Crystal record: AuCu2Zn (Pmm2)

The starting structure is a calculated one from the Alexandria database (agm003188479).

How was it computed?
Structure relaxed by r2SCAN in our DFT code. Also run on that structure: the hybrid HSE06 (our DFT code). Relaxed separately: PBEsol (our DFT code) and the machine-learned potential MACE-MPA-0.

Computing times, on virtual CPUs of a shared AMD EPYC server
Method | k-points | One run
r2SCAN (our DFT code) | 13×10×7 | 88 s on 1 CPU
r2SCAN (VASP) | 13×10×7 | not given
PBEsol (our DFT code) | 13×10×7 | 53 s on 1 CPU
TASK (VASP) | 13×10×7 | not given
r2SCAN+SOC (our DFT code) | 13×10×7 | 87 s on 2 CPUs
HSE06 (our DFT code) | 12×10×7 | 78 s on 6 CPUs
HSE12s (our DFT code) | 12×10×7 | 81 s on 6 CPUs
MACE-MPA-0 | n/a | under 1 s on 1 CPU
One run is the wall time to compute the 4-atom cell from scratch, at fixed geometry with those k-points, plus any analysis of its bands, orbitals and charges, which differs between methods.

The Fermi velocity is from interpolated bands, which at times puts it 10 to 20% too low. HSE06 tends to make a metal's bands too wide and its moments too large, so a GGA is often nearer to measurement. The density of states is a broadened average over interpolated bands, and can be 20% or more from the value at the Fermi level itself.

Where are the atoms?
The crystal is orthorhombic (Pmm2). Its primitive cell in extended XYZ format, in Å:
4
Lattice="2.7845 0 0 0 3.4734 0 0 0 5.6036" pbc="T T T"
Cu 0 0 0.002
Cu 1.392 1.737 1.22
Zn 1.392 1.737 4.307
Au 0 0 2.75

What is known of its stability?
At 0 K, PBEsol finds no imaginary vibration at the zone centre.

What does the calculation predict?
Formation energy (eV/atom): r2SCAN gives −0.096, PBEsol gives −0.098, MACE-MPA-0 gives −0.091
Volume per atom (Å³): r2SCAN gives 13.55, PBEsol gives 13.33, MACE-MPA-0 gives 14.08
Bulk modulus (GPa): PBEsol gives 153, MACE-MPA-0 gives 121
Density of states at E_F (states/eV per atom): r2SCAN gives 0.27, HSE06 gives 0.24, PBEsol gives 0.28
Shear modulus (GPa): PBEsol gives 37, MACE-MPA-0 gives 35
Debye temperature from elasticity (K): PBEsol gives 248, MACE-MPA-0 gives 242
Highest phonon at Γ (cm⁻¹): PBEsol gives 218, MACE-MPA-0 gives 197
Mean Fermi velocity (10⁵ m/s): r2SCAN gives 10.4, HSE06 gives 11.7, PBEsol gives 9.9

It has no band gap in r2SCAN. It has none in HSE06 or HSE12s either.